Crystal record: NaSbS2 (Pm)

The starting structure is a calculated one from the Alexandria database (agm003613927).

We optimised the atoms and lattice with plane-wave PBEsol in VASP, keeping the symmetry. We then ran AK13 (VASP) on the result. For comparison we relaxed it with the machine-learned potential PET-OMat-S and r2SCAN+rVV10 (VASP).

Computing times, on virtual CPUs of a shared Intel Xeon server
Method | k-points | One run
PBEsol (VASP) | 7×7×5 | 27 s on 1 CPU
AK13 (VASP) | 7×7×5 | 40 s on 1 CPU
r2SCAN+rVV10 (VASP) | 7×7×5 | 1.7 min on 1 CPU
PET-OMat-S | n/a | under 1 s on 1 CPU
One run is the wall time to compute the 4-atom cell from scratch, at fixed geometry with those k-points, plus any analysis of its bands, orbitals and charges, which differs between methods.

Spin-orbit coupling is left out of the properties listed below, though the crystal holds Sb. The formation energy's elemental references include the S8 molecule. AK13 is Armiento and Kümmel's GGA for exchange, whose potential mimics the derivative discontinuity, with no correlation.

The crystal is monoclinic (Pm). Its primitive cell in POSCAR format:
NaSbS2
1.0
4.0306 0 0.0314
0 3.9213 0
-0.1705 0 5.8087
Na S Sb
1 2 1
Direct
0.9999 0 0.0005
0.9623 0 0.5077
0.5004 0.5 0.0426
0.5337 0.5 0.4518

Na has 6 S at 2.82 to 2.96 Å; Sb has 5 S at 2.38 to 3.05 Å.

Property | Method and value
Band gap (eV) | AK13 gives 0.45
Formation energy (eV/atom) | PBEsol gives −0.671, PET-OMat-S gives −0.663
Volume per atom (Å³) | PBEsol gives 22.96, PET-OMat-S gives 24.93, r2SCAN+rVV10 gives 23.53
Bulk modulus (GPa) | PBEsol gives 29, PET-OMat-S gives 22
Harmonic-mean hole mass (m_e) | AK13 gives 0.14
Shear modulus (GPa) | PBEsol gives 17, PET-OMat-S gives 15
Debye temperature from elasticity (K) | PBEsol gives 245, PET-OMat-S gives 234
Highest TO phonon at Γ (cm⁻¹) | PBEsol gives 342, PET-OMat-S gives 356

Local-orbital WC in the program SIESTA disagrees on the band gap, giving 0.10 eV.

A sample of this composition has been made, with a cell that fits C2/c (Leung et al., 2019).

At 0 K, PBEsol finds no imaginary vibration at the zone centre.